Computed properties of PbFe2Cl6 (P-31m)

PbFe2Cl6 was built from PbMn2Cl6 (P-31m) by replacing Mn by Fe.

Structure relaxed by r2SCAN in the program VASP. Relaxed separately: PBEsol (VASP) and the machine-learned potential MACE-MPA-0.

Computing times, on virtual CPUs of a shared Intel Xeon server
Method | k-points | One run
r2SCAN (VASP) | 5×5×5 | not given
r2SCAN (GPAW) | 5×5×5 | 5 min on 8 CPUs
PBEsol (VASP) | 5×5×5 | not given
revTPSS (VASP) | 5×5×5 | not given
TASK (VASP) | 5×5×5 | not given
HSE06 (VASP) | 3×3×3 | not given
MACE-MPA-0 | n/a | under 1 s on 1 CPU
PBEsol+DMFT (w2dynamics) | 6×6×6 | not given
One run is the wall time to compute the 9-atom cell from scratch, at fixed geometry with those k-points, plus any analysis of its bands, orbitals and charges, which differs between methods. DMFT's k-points and times are for primitive cells, which can have fewer atoms, and one run covers its bands and all the iterations of its loop.

r2SCAN often misses the gap of magnetic compounds like this one. The density of states is a broadened average over interpolated bands, and can be 20% or more from the value at the Fermi level itself. Bulk PbFe2Cl6 was computed with parallel spins. At its relaxed geometry under PBEsol, one antiparallel start ends about 85 meV per magnetic atom higher, and no other order was tried.

Formation energy (eV/atom): r2SCAN gives −1.124, PBEsol gives −0.840, MACE-MPA-0 gives −0.966
Spin moment per atom (μB): r2SCAN gives 0.89, PBEsol gives 0.89
Volume per atom (Å³): r2SCAN gives 24.48, PBEsol gives 23.51, MACE-MPA-0 gives 25.24
Bulk modulus (GPa): MACE-MPA-0 gives 36
Density of states at E_F (states/eV per atom): r2SCAN gives 1.05, PBEsol gives 1.05
Highest phonon at Γ (cm⁻¹): PBEsol gives 263, MACE-MPA-0 gives 252

It has no band gap in r2SCAN, and the states at the Fermi level are mainly Fe d. Dynamical mean-field theory (PBEsol+DMFT in w2dynamics; U = 7.2 eV and J = 0.82 eV on Fe d; a static U of 4 eV on Cl p) describes the paramagnet at 600 K. Such results depend on U and J, and a gap is typically 0.6 eV off. The paramagnet is an insulator, whose states are 94% Fe d just below the gap and 2% just above. It has a gap of about 3.1 eV and unscreened d moments of up to 3.9 μB.

At 0 K, PBEsol finds no imaginary vibration at the zone centre.

The crystal is trigonal (P-31m). Its primitive cell in fractional coordinates:
a, b, c = 6.384, 6.384, 6.242 Å; α, β, γ = 90°, 90°, 120°
Cl 0.3643 0 0.2778
Cl 0.6357 0 0.7222
Cl 0 0.3643 0.2778
Cl 0 0.6357 0.7222
Cl 0.6357 0.6357 0.2778
Cl 0.3643 0.3643 0.7222
Fe 0.3333 0.6667 0.5
Fe 0.6667 0.3333 0.5
Pb 0 0 0